PtAu2In (I-4m2)

The starting structure is a calculated one from the Alexandria database (agm003170842).

Our DFT code relaxed the cell in r2SCAN, with our DFT code's soft PAW datasets, plane waves to 500 eV, Gaussian smearing of 0.1 eV. A copy was also relaxed with the hybrid HSE06 (our DFT code).

Computing times, on virtual CPUs of a shared AMD EPYC server
Method | k-points | One run
r2SCAN (our DFT code) | 12×12×12 | 94 s on 1 CPU
mBEEF (VASP) | 12×12×12 | not given
r2SCAN+SOC (our DFT code) | 12×12×12 | 2.2 min on 1 CPU
HSE06 (our DFT code) | 10×10×10 | 48 s on 8 CPUs
HSEsol+SOC (our DFT code) | 10×10×10 | 3.2 min on 16 CPUs
One run is the wall time to compute the 4-atom cell from scratch, at fixed geometry with those k-points, plus any analysis of its bands, orbitals and charges, which differs between methods.

The plasma energy is the unscreened one, from the bands' slopes on the Fermi surface, which was sampled on a fine grid of its own, and not on the k-mesh. It is not the plasmon's energy, which is shifted by transitions between bands. Among metals that have been measured, Drude fits to optical data mostly come within 10% of such values for simple and noble metals. They are up to about 40% lower for transition metals and their compounds, and lower still for strongly correlated ones. The mean over directions is a root mean square. Spin-orbit coupling can matter with Au and Pt: in tests on metals with 5d elements, it lowered the plasma energy by 5% typically and 17% at most. The resistivity is only the part that phonons cause in a perfect, ordered crystal, by the Boltzmann equation with harmonic phonons and no thermal expansion. In tests, half of 74 compounds measured 1.1 to 2 times r2SCAN's value, or 1.2 to 2.1 times PBEsol's, in part from their defects. A quarter measured more, carbides often several times as much, and a few about a third less than was computed. Spin-orbit coupling is left out, and can matter with Au or Pt: in tests with Ta, W, Re, Ir and Pt, leaving it out put the resistivity 4 to 36% low. The mean over directions is the inverse of the mean conductivity, and is near a polycrystal's value. HSE06 tends to make a metal's bands too wide and its moments too large, so a GGA is often nearer to measurement.

The crystal is tetragonal (I-4m2). Its primitive cell in fractional coordinates:
a, b, c = 5.1, 5.1, 5.1 Å; α, β, γ = 132.85°, 132.85°, 68.89°
In 0.2466 0.7466 0.5
Pt 0.4966 0.4966 0
Au 0.9966 0.9966 0
Au 0.7466 0.2466 0.5

At 0 K, r2SCAN finds no imaginary vibration in a supercell of 500 atoms.

Method | Formation energy (eV/atom) | Volume per atom (Å³) | Resistivity from phonons at 300 K (mean over directions), in μΩ cm | Drude plasma energy (mean over directions), in eV
r2SCAN | −0.224 | 17.50 | 10.95 | 6.89
HSE06 | −0.270 | 17.49 | n/a | n/a

It has no band gap in r2SCAN. It has none in HSE06 or HSEsol+SOC either.